Computed properties of TaNi3Ge2 (P63/mmc)

This crystal was derived from TiNi3Ge2 (P63/mmc) by replacing Ti by Ta.

VASP relaxed the cell in r2SCAN, with PBE PAW potentials (Ni, Ge_d, Ta_pv), a 500 eV cutoff, Gaussian smearing of 0.1 eV. A copy was also relaxed with PBEsol (GPAW) and the machine-learned potential PET-OMat-S.

Computing times, on virtual CPUs of a shared Intel Xeon server
Method | k-points | One run
r2SCAN (VASP) | 9×9×3 | not given
r2SCAN (GPAW) | 9×9×3 | 3.3 min on 8 CPUs
PBEsol (GPAW) | 9×9×3 | 2.2 min on 6 CPUs
TPSS (VASP) | 9×9×3 | not given
OFR2 (VASP) | 9×9×3 | not given
PET-OMat-S | n/a | under 1 s on 1 CPU
PBEsol+DMFT (w2dynamics) | 10×10×4 | not given
One run is the wall time to compute the 12-atom cell from scratch, at fixed geometry with those k-points, plus any analysis of its bands, orbitals and charges, which differs between methods. DMFT's k-points and times are for primitive cells, which can have fewer atoms, and one run covers its bands and all the iterations of its loop.

The properties listed below are for a state with no moment on Ni. The density of states is a broadened average over interpolated bands, and can be 20% or more from the value at the Fermi level itself.

data_TaNi3Ge2
_symmetry_space_group_name_H-M 'P63/mmc'
_symmetry_Int_Tables_number 194
_cell_length_a 4.01
_cell_length_b 4.01
_cell_length_c 11.025
_cell_angle_alpha 90
_cell_angle_beta 90
_cell_angle_gamma 120
loop_
_atom_site_label
_atom_site_fract_x
_atom_site_fract_y
_atom_site_fract_z
Ta1 0 0 0.25
Ni1 0 0 0
Ni2 0.3333 0.6667 0.1349
Ge1 0.6667 0.3333 0.0967

Formation energy (eV/atom): r2SCAN gives −0.303, PBEsol gives −0.386, PET-OMat-S gives −0.305
Volume per atom (Å³): r2SCAN gives 12.80, PBEsol gives 12.71, PET-OMat-S gives 13.15
Bulk modulus (GPa): PET-OMat-S gives 184
Density of states within 0.4 eV of E_F (states/eV per atom): r2SCAN gives 0.54, PBEsol gives 0.58

It has no band gap in r2SCAN, and the states at the Fermi level are mainly Ni d and Ta d. Dynamical mean-field theory (PBEsol+DMFT in w2dynamics; U = 8.5 eV and J = 0.93 eV on Ni d) describes the paramagnet at 600 K. Such results depend on U and J. The paramagnet is a Fermi liquid. It has a mass enhancement of 1.2 and no large unscreened d moment.

At 0 K, PET-OMat-S finds no imaginary vibration in a supercell of 48 atoms.